Relaxed structures: Mg2Mn3AlSe8

In Mg2Mn3AlSe8, one Mg atom in 4 was replaced by Cu or Ga. All runs used one cell of 28 atoms, in which the atoms and the lattice relaxed.

Cu substituting for Mg in Mg2Mn3AlSe8 (R-3m), 1 in 4, spin-polarized, relaxed in PBEsol (VASP):
28
Lattice="-7.4879 0 0 -3.744 -6.4847 0 3.744 -2.1616 12.2257" pbc="T T T"
Mn -7.488 -6.457 0.045
Mn -9.336 -3.256 0.045
Mn -5.64 -3.256 0.045
Se -7.488 -4.323 1.46
Se -3.744 -4.109 1.463
Se -5.43 -1.188 1.463
Se -2.058 -1.188 1.463
Mg -3.744 -6.485 2.275
Al -3.744 -2.162 3.112
Cu -7.488 -4.323 3.834
Se -7.488 -6.601 4.631
Se -5.515 -3.184 4.631
Se -1.973 -3.184 4.631
Se -3.744 -6.485 4.779
Mn -3.744 -4.305 6.054
Mn -5.6 -1.09 6.054
Mn -1.888 -1.09 6.054
Se -3.744 -2.162 7.385
Se -5.434 -5.509 7.531
Se -2.054 -5.509 7.531
Se 0 -1.952 7.531
Mg 0 -4.323 8.402
Al -3.744 -6.485 9.148
Mg -3.744 -2.162 9.928
Se -5.429 -7.458 10.798
Se -2.058 -7.458 10.798
Se -3.744 -4.539 10.798
Se 0 -4.323 10.931

Ga substituting for Mg in Mg2Mn3AlSe8 (R-3m), 1 in 4, spin-polarized, relaxed in PBEsol (VASP):
28
Lattice="-7.5292 0 0 -3.7646 -6.5205 0 3.7646 -2.1735 12.4062" pbc="T T T"
Mn -5.635 -3.253 0.002
Mn -1.894 -3.253 0.002
Mn -3.765 -0.014 0.002
Se -7.529 -4.347 1.396
Se -3.765 -4.146 1.466
Se -5.473 -1.187 1.466
Se -2.056 -1.187 1.466
Mg -3.765 -6.52 2.343
Al -3.765 -2.173 3.039
Ga -7.529 -4.347 3.827
Se -7.529 -6.678 4.7
Se -5.511 -3.182 4.7
Se -2.019 -3.182 4.7
Se -3.765 -6.52 4.862
Mn -5.615 -7.589 6.211
Mn -1.914 -7.589 6.211
Mn -3.765 -4.384 6.211
Se -3.765 -2.173 7.465
Se -5.465 -5.539 7.717
Se -2.064 -5.539 7.717
Se 0 -1.963 7.717
Mg 0 -4.347 8.545
Al -3.765 -6.52 9.335
Mg -3.765 -2.173 10.022
Se -5.469 -7.504 10.963
Se -2.06 -7.504 10.963
Se -3.765 -4.552 10.963
Se 0 -4.347 11.067
